Sr3Li4Si2 (C2/m)

This crystal was built from Sr3Zn4Si2 (C2/m) by replacing Zn by Li.

Method
The geometry is from r2SCAN (VASP, 520 eV cutoff) under symmetry constraints. Values from PBEsol (VASP) and the machine-learned potential PET-MAD-S 1.6 follow a separate relaxation.

Computing times, on virtual CPUs of a shared Intel Xeon server
Method | k-points | One run
r2SCAN (VASP) | 8×8×4 | 5.2 min on 12 CPUs
PBEsol (VASP) | 8×8×4 | 4.8 min on 1 CPU
PET-MAD-S 1.6 | n/a | under 1 s on 1 CPU
One run is the wall time to compute the 9-atom cell from scratch, at fixed geometry with those k-points, plus any analysis of its bands, orbitals and charges, which differs between methods.

An atom moved by 0.8 Å as the cell relaxed, so its bonds may not be those that it was built with. The cell's proportions changed by 36% as it relaxed. The density of states is a broadened average over interpolated bands, and can be 20% or more from the value at the Fermi level itself.

Structure
data_Sr3Li4Si2
_symmetry_space_group_name_H-M 'C2/m'
_symmetry_Int_Tables_number 12
_cell_length_a 10.681
_cell_length_b 4.928
_cell_length_c 9.479
_cell_angle_alpha 90
_cell_angle_beta 112.45
_cell_angle_gamma 90
loop_
_atom_site_label
_atom_site_fract_x
_atom_site_fract_y
_atom_site_fract_z
Si1 0.571 0 0.2534
Li1 0.0205 0 0.6867
Li2 0.6609 0 0.0153
Sr1 0 0 0
Sr2 0.3039 0 0.3716

Stability
At 0 K, PET-MAD-S 1.6 finds a vibration that is very soft or unstable.

Properties
Method | Formation energy (eV/atom) | Volume per atom (Å³) | Bulk modulus (GPa) | Density of states at E_F (states/eV per atom)
r2SCAN | −0.227 | 25.62 | n/a | 0.36
PBEsol | −0.198 | 24.62 | n/a | 0.36
PET-MAD-S 1.6 | −0.248 | 26.10 | 27 | n/a

It has no band gap in r2SCAN, and the states at the Fermi level are mainly Sr d and Si p.